Crystal record: MgLa2P2 (P4/mbm)

The starting structure is a calculated one from the Alexandria database (agm002995400).

We optimised the atoms and lattice with plane-wave r2SCAN in our DFT code, keeping the symmetry. For comparison we relaxed it with PBEsol (our DFT code) and the machine-learned potential SevenNet-l3i5.

Computing times, on virtual CPUs of a shared AMD EPYC server
Method | k-points | One run
r2SCAN (our DFT code) | 4×4×8 | 51 s on 1 CPU
r2SCAN (VASP) | 4×4×8 | not given
PBEsol (our DFT code) | 4×4×8 | 31 s on 1 CPU
OFR2 (VASP) | 4×4×8 | not given
r2SCAN+SOC (our DFT code) | 4×4×8 | 75 s on 2 CPUs
HSE12s (VASP) | 4×4×8 | not given
HSE06 (our DFT code) | 4×4×8 | 54 s on 4 CPUs
SevenNet-l3i5 | n/a | under 1 s on 1 CPU
One run is the wall time to compute the 10-atom cell from scratch, at fixed geometry with those k-points, plus any analysis of its bands, orbitals and charges, which differs between methods.

The formation energy's elemental references include orthorhombic P. The density of states is a broadened average over interpolated bands, and can be 20% or more from the value at the Fermi level itself.

The crystal is tetragonal (P4/mbm). Its primitive cell in POSCAR format:
MgLa2P2
1.0
7.779 0 0
0 7.779 0
0 0 4.0379
Mg P La
2 4 4
Direct
0 0 0.5
0.5 0.5 0.5
0.3396 0.8396 0.5
0.6604 0.1604 0.5
0.1604 0.3396 0.5
0.8396 0.6604 0.5
0.1512 0.6512 0
0.8488 0.3488 0
0.3488 0.1512 0
0.6512 0.8488 0

Property | r2SCAN | PBEsol | SevenNet-l3i5
Formation energy (eV/atom) | −1.336 | −1.203 | −1.130
Volume per atom (Å³) | 24.43 | 23.37 | 24.52
Bulk modulus (GPa) | n/a | 73 | 66
Density of states at E_F (states/eV per atom) | 0.17 | 0.23 | n/a
Shear modulus (GPa) | n/a | 47 | 25
Debye temperature from elasticity (K) | n/a | 347 | 260
Highest phonon at Γ (cm⁻¹) | n/a | 305 | 298

It has no band gap in r2SCAN. It has none in HSE12s or HSE06 either.

At 0 K, PBEsol finds no imaginary vibration at the zone centre.